Relaxed structures: LaNi2Ge2

Films of LaNi2Ge2 with (100) faces were cut to different thicknesses. Each has the bulk's composition, and bare surfaces. Indices refer to the conventional cell of the ordered crystal (I4/mmm). The in-plane lattice was held at the bulk's, and all atoms relaxed.

LaNi2Ge2 (I4/mmm), relaxed in LDA (CP2K):
{"group": "I4/mmm", "cell": {"a": 4.097, "c": 9.777}, "sites": [["Ge", "4e", 0, 0, 0.3642], ["La", "2a", 0, 0, 0], ["Ni", "4d", 0, 0.5, 0.25]]}

The (100) surface of LaNi2Ge2 (I4/mmm), 4.2 Å film, relaxed in LDA (CP2K):
10
Lattice="9.7768 0 0 0 4.0965 0 0 0 15.0785" pbc="T T F"
Ge 1.354 2.048 6.271
Ge 8.423 2.048 6.271
La 4.888 2.048 6.794
Ni 2.265 0 6.859
Ni 7.512 0 6.859
Ni 2.624 2.048 8.219
Ni 7.153 2.048 8.219
La 0 0 8.285
Ge 3.535 0 8.807
Ge 6.242 0 8.807

The (100) surface of LaNi2Ge2 (I4/mmm), 6.2 Å film, relaxed in LDA (CP2K):
15
Lattice="9.7768 0 0 0 4.0965 0 0 0 17.157" pbc="T T F"
Ge 1.41 2.048 6.464
La 4.888 2.048 6.495
Ge 8.367 2.048 6.464
Ni 2.336 0 6.81
Ni 7.441 0 6.81
La 0 0 8.578
Ge 3.679 0 8.578
Ge 6.098 0 8.578
Ni 2.505 2.048 8.578
Ni 7.272 2.048 8.578
Ni 2.336 0 10.347
Ni 7.441 0 10.347
Ge 1.41 2.048 10.693
La 4.888 2.048 10.661
Ge 8.367 2.048 10.693

The (100) surface of LaNi2Ge2 (I4/mmm), 8.3 Å film, relaxed in LDA (CP2K):
20
Lattice="9.7768 0 0 0 4.0965 0 0 0 19.2354" pbc="T T F"
Ge 1.549 2.048 6.374
Ge 8.228 2.048 6.374
La 4.888 2.048 6.632
Ni 2.466 0 6.843
Ni 7.311 0 6.843
La 0 0 8.323
Ni 2.526 2.048 8.492
Ni 7.25 2.048 8.492
Ge 3.627 0 8.793
Ge 6.149 0 8.793
Ge 1.261 2.048 10.442
Ge 8.516 2.048 10.442
Ni 2.362 0 10.743
Ni 7.415 0 10.743
La 4.888 2.048 10.913
Ni 2.423 2.048 12.392
Ni 7.354 2.048 12.392
La 0 0 12.603
Ge 3.339 0 12.861
Ge 6.438 0 12.861
